Relaxed structures: Li3LaBi2

In Li3LaBi2, every Bi atom was replaced by As or Sb. Each began in the structure of Li3LaBi2, and the atoms and the lattice relaxed within its symmetry.

Li3LaBi2 (P-3m1), relaxed in HSE06 (our DFT code):
{"group": "P-3m1", "cell": {"a": 4.712, "c": 7.565}, "sites": [["Bi", "2d", "1/3", "2/3", 0.7572], ["La", "1b", 0, 0, 0.5], ["Li", "1a", 0, 0, 0], ["Li", "2d", "1/3", "2/3", 0.1429]]}

Li3LaBi2 (P-3m1), relaxed in LDA (GPAW):
{"group": "P-3m1", "cell": {"a": 4.634, "c": 7.391}, "sites": [["Bi", "2d", "1/3", "2/3", 0.7559], ["La", "1b", 0, 0, 0.5], ["Li", "1a", 0, 0, 0], ["Li", "2d", "1/3", "2/3", 0.1446]]}

Li3LaBi2 (P-3m1), relaxed in LAK (VASP):
{"group": "P-3m1", "cell": {"a": 4.811, "c": 7.729}, "sites": [["Bi", "2d", "1/3", "2/3", 0.756], ["La", "1b", 0, 0, 0.5], ["Li", "1a", 0, 0, 0], ["Li", "2d", "1/3", "2/3", 0.1397]]}

Li3LaBi2 (P-3m1), relaxed in MS1 (VASP):
{"group": "P-3m1", "cell": {"a": 4.699, "c": 7.541}, "sites": [["Bi", "2d", "1/3", "2/3", 0.7563], ["La", "1b", 0, 0, 0.5], ["Li", "1a", 0, 0, 0], ["Li", "2d", "1/3", "2/3", 0.1381]]}

Li3LaBi2 (P-3m1), relaxed in LC-ωPBE (our DFT code):
{"group": "P-3m1", "cell": {"a": 4.666, "c": 7.537}, "sites": [["Bi", "2d", "1/3", "2/3", 0.7581], ["La", "1b", 0, 0, 0.5], ["Li", "1a", 0, 0, 0], ["Li", "2d", "1/3", "2/3", 0.1401]]}

Li3LaBi2 (P-3m1), relaxed in optB88-vdW (SIESTA):
{"group": "P-3m1", "cell": {"a": 4.748, "c": 7.596}, "sites": [["Bi", "2d", "1/3", "2/3", 0.7557], ["La", "1b", 0, 0, 0.5], ["Li", "1a", 0, 0, 0], ["Li", "2d", "1/3", "2/3", 0.1436]]}

Li3LaAs2 (P-3m1), relaxed in LAK (VASP):
{"group": "P-3m1", "cell": {"a": 4.383, "c": 7.133}, "sites": [["As", "2d", "1/3", "2/3", 0.7621], ["La", "1b", 0, 0, 0.5], ["Li", "1a", 0, 0, 0], ["Li", "2d", "1/3", "2/3", 0.1373]]}

Li3LaAs2 (P-3m1), relaxed in MS1 (VASP):
{"group": "P-3m1", "cell": {"a": 4.338, "c": 7.018}, "sites": [["As", "2d", "1/3", "2/3", 0.761], ["La", "1b", 0, 0, 0.5], ["Li", "1a", 0, 0, 0], ["Li", "2d", "1/3", "2/3", 0.1378]]}

Li3LaAs2 (P-3m1), relaxed in LC-ωPBE (our DFT code):
{"group": "P-3m1", "cell": {"a": 4.31, "c": 7.015}, "sites": [["As", "2d", "1/3", "2/3", 0.7613], ["La", "1b", 0, 0, 0.5], ["Li", "1a", 0, 0, 0], ["Li", "2d", "1/3", "2/3", 0.1368]]}

Li3LaAs2 (P-3m1), relaxed in optB88-vdW (SIESTA):
{"group": "P-3m1", "cell": {"a": 4.364, "c": 7.075}, "sites": [["As", "2d", "1/3", "2/3", 0.7602], ["La", "1b", 0, 0, 0.5], ["Li", "1a", 0, 0, 0], ["Li", "2d", "1/3", "2/3", 0.1405]]}

Li3LaSb2 (P-3m1), relaxed in LAK (VASP):
{"group": "P-3m1", "cell": {"a": 4.691, "c": 7.579}, "sites": [["La", "1b", 0, 0, 0.5], ["Li", "1a", 0, 0, 0], ["Li", "2d", "1/3", "2/3", 0.1398], ["Sb", "2d", "1/3", "2/3", 0.7592]]}

Li3LaSb2 (P-3m1), relaxed in MS1 (VASP):
{"group": "P-3m1", "cell": {"a": 4.614, "c": 7.435}, "sites": [["La", "1b", 0, 0, 0.5], ["Li", "1a", 0, 0, 0], ["Li", "2d", "1/3", "2/3", 0.1406], ["Sb", "2d", "1/3", "2/3", 0.7587]]}

Li3LaSb2 (P-3m1), relaxed in LC-ωPBE (our DFT code):
{"group": "P-3m1", "cell": {"a": 4.589, "c": 7.435}, "sites": [["La", "1b", 0, 0, 0.5], ["Li", "1a", 0, 0, 0], ["Li", "2d", "1/3", "2/3", 0.1394], ["Sb", "2d", "1/3", "2/3", 0.7597]]}

Li3LaSb2 (P-3m1), relaxed in optB88-vdW (SIESTA):
{"group": "P-3m1", "cell": {"a": 4.647, "c": 7.474}, "sites": [["La", "1b", 0, 0, 0.5], ["Li", "1a", 0, 0, 0], ["Li", "2d", "1/3", "2/3", 0.143], ["Sb", "2d", "1/3", "2/3", 0.7581]]}

Li3LaSb2 (P-3m1), held on the lattice of Li3LaBi2, relaxed in HSE06 (our DFT code):
{"group": "P-3m1", "cell": {"a": 4.712, "c": 7.565}, "sites": [["La", "1b", 0, 0, 0.5], ["Li", "1a", 0, 0, 0], ["Li", "2d", "1/3", "2/3", 0.1426], ["Sb", "2d", "1/3", "2/3", 0.7566]]}

Li3LaSb2 (P-3m1), held on the lattice of Li3LaBi2, relaxed in PBEsol (our DFT code):
{"group": "P-3m1", "cell": {"a": 4.688, "c": 7.465}, "sites": [["La", "1b", 0, 0, 0.5], ["Li", "1a", 0, 0, 0], ["Li", "2d", "1/3", "2/3", 0.1452], ["Sb", "2d", "1/3", "2/3", 0.7544]]}

Li3LaSb2 (P-3m1), held on the lattice of Li3LaBi2, relaxed in r2SCAN (our DFT code):
{"group": "P-3m1", "cell": {"a": 4.732, "c": 7.604}, "sites": [["La", "1b", 0, 0, 0.5], ["Li", "1a", 0, 0, 0], ["Li", "2d", "1/3", "2/3", 0.1419], ["Sb", "2d", "1/3", "2/3", 0.756]]}

Li3LaSb2 (P-3m1), held on the lattice of Li3LaBi2, relaxed in LAK (VASP):
{"group": "P-3m1", "cell": {"a": 4.811, "c": 7.728}, "sites": [["La", "1b", 0, 0, 0.5], ["Li", "1a", 0, 0, 0], ["Li", "2d", "1/3", "2/3", 0.1405], ["Sb", "2d", "1/3", "2/3", 0.756]]}

Li3LaSb2 (P-3m1), held on the lattice of Li3LaBi2, relaxed in MS1 (VASP):
{"group": "P-3m1", "cell": {"a": 4.697, "c": 7.527}, "sites": [["La", "1b", 0, 0, 0.5], ["Li", "1a", 0, 0, 0], ["Li", "2d", "1/3", "2/3", 0.1376], ["Sb", "2d", "1/3", "2/3", 0.7565]]}

Li3LaSb2 (P-3m1), held on the lattice of Li3LaBi2, relaxed in LC-ωPBE (our DFT code):
{"group": "P-3m1", "cell": {"a": 4.67, "c": 7.532}, "sites": [["La", "1b", 0, 0, 0.5], ["Li", "1a", 0, 0, 0], ["Li", "2d", "1/3", "2/3", 0.14], ["Sb", "2d", "1/3", "2/3", 0.7576]]}

Li3LaSb2 (P-3m1), held on the lattice of Li3LaBi2, relaxed in optB88-vdW (SIESTA):
{"group": "P-3m1", "cell": {"a": 4.748, "c": 7.596}, "sites": [["La", "1b", 0, 0, 0.5], ["Li", "1a", 0, 0, 0], ["Li", "2d", "1/3", "2/3", 0.1436], ["Sb", "2d", "1/3", "2/3", 0.7555]]}
